Computed properties of CaSnZr2Se6 (P4/mmm)

CaSnZr2Se6 was derived from SrPbTi2O6 (P4/mmm; itself made from SrTiO3 by substitution) by replacing Sr by Ca, then replacing Ti by Zr, then replacing Pb by Sn, then replacing O by Se.

PBE: plane-wave DFT (our DFT code), gave the structure
HSE06: hybrid DFT (VASP), at the PBE geometry
SevenNet-l3i5: machine-learned potential, relaxed for itself
SCAN: meta-GGA DFT (VASP), at the PBE geometry

Computing times, on virtual CPUs of a shared Intel Xeon (Granite Rapids) server
Method | k-points | One run
PBE (our DFT code) | 5×5×3 | 18 s on 1 CPU
SCAN (VASP) | 5×5×3 | not given
HSE06 (VASP) | 3×3×2 | not given
SevenNet-l3i5 | n/a | under 1 s on 1 CPU
One run is the wall time to compute the 10-atom cell from scratch, at fixed geometry with those k-points, plus any analysis of its bands, orbitals and charges, which differs between methods.

A machine-learned potential finds that this structure, once disturbed, distorts and gains at least 312 meV per atom. The HSE06 k-mesh misses a band edge, which was reached by a step of 0.27 eV along the PBE bands.

Property | Method and value
Band gap (eV) | PBE gives 0.06, HSE06 gives 0.63, SCAN gives 0.36
Formation energy (eV/atom) | PBE gives −0.911, SevenNet-l3i5 gives −0.933
Volume per atom (Å³) | PBE gives 28.45, SevenNet-l3i5 gives 28.96
Highest TO phonon at Γ (cm⁻¹) | PBE gives 253, SevenNet-l3i5 gives 244

At 0 K, PBE finds it unstable, with imaginary vibration at the zone centre (down to 115i cm⁻¹).

Tetragonal, P4/mmm (No. 123), with a = 5.219 Å, c = 10.444 Å
Se 4i (0, 1/2, 0.2492), 1c (1/2, 1/2, 0), 1d (1/2, 1/2, 1/2)
Zr 2h (1/2, 1/2, 0.2495)
Ca 1a (0, 0, 0)
Sn 1b (0, 0, 1/2)

Zr has 6 Se at 2.61 to 2.62 Å.